Pd3Ni7 (C2/m)

The starting structure is a calculated one from the Alexandria database (agm005535868).

PBEsol: plane-wave DFT, gave the structure
HSE06: hybrid DFT, at the PBEsol geometry
PET-OMat-S: machine-learned potential, relaxed for itself

Computing times, on virtual CPUs of a shared AMD EPYC server
Method | k-points | One run
PBEsol | 9×9×6 | 1.8 min on 2 CPUs
r2SCAN | 9×9×6 | 2 min on 2 CPUs
HSE06 | 9×9×6 | 3.9 min on 16 CPUs
HSE03 | 9×9×6 | 2.4 min on 16 CPUs
PET-OMat-S | n/a | under 1 s on 1 CPU
PBEsol+DMFT (w2dynamics) | 10×8×10 | not given
One run is the wall time to compute the 10-atom cell from scratch, at fixed geometry with those k-points, plus any analysis of its bands, orbitals and charges, which differs between methods. DMFT's k-points and times are for primitive cells, which can have fewer atoms, and one run covers its bands and all the iterations of its loop.

HSE06 tends to make a metal's bands too wide and its moments too large, so a GGA is often nearer to measurement. Bulk Pd3Ni7 was computed with parallel spins. At its relaxed geometry under PBEsol, one antiparallel start ends about 35 meV per magnetic atom higher, and no other order was tried.

The crystal is monoclinic (C2/m). Its primitive cell in JSON:
{"lattice_angstrom": [[6.504, -1.8104, -0.0044], [6.504, 1.8104, -0.0044], [-1.0409, 0.0, 4.9928]], "species": ["Ni", "Ni", "Ni", "Ni", "Ni", "Ni", "Ni", "Pd", "Pd", "Pd"], "fractional": [[0.0, 0.0, 0.0], [0.2, 0.2, 0.5981], [0.8, 0.8, 0.4019], [0.4001, 0.4001, 0.6957], [0.5999, 0.5999, 0.3043], [0.403, 0.403, 0.1976], [0.597, 0.597, 0.8024], [0.0, 0.0, 0.5], [0.1969, 0.1969, 0.1063], [0.8031, 0.8031, 0.8937]]}

Property | Method and value
Formation energy (eV/atom) | PBEsol gives 0.041, PET-OMat-S gives 0.028
Spin moment per atom (μB) | PBEsol gives 0.57, HSE06 gives 0.70
Volume per atom (Å³) | PBEsol gives 11.76, PET-OMat-S gives 12.24
Bulk modulus (GPa) | PET-OMat-S gives 189

It has no band gap in PBEsol, and the states at the Fermi level are mainly Ni d. It has none in HSE06 or HSE03 either. Dynamical mean-field theory (PBEsol+DMFT in w2dynamics; U = 8.5 eV and J = 0.93 eV on Ni d; U = 5.1 eV and J = 0.7 eV on Pd d) describes the paramagnet at 600 K. Such results depend on U and J. The paramagnet is a Fermi liquid. It has a mass enhancement of 2.7 and no large unscreened d moment.

At 0 K, PET-OMat-S finds no imaginary vibration in a supercell of 80 atoms. In PBEsol it is unstable against its elements.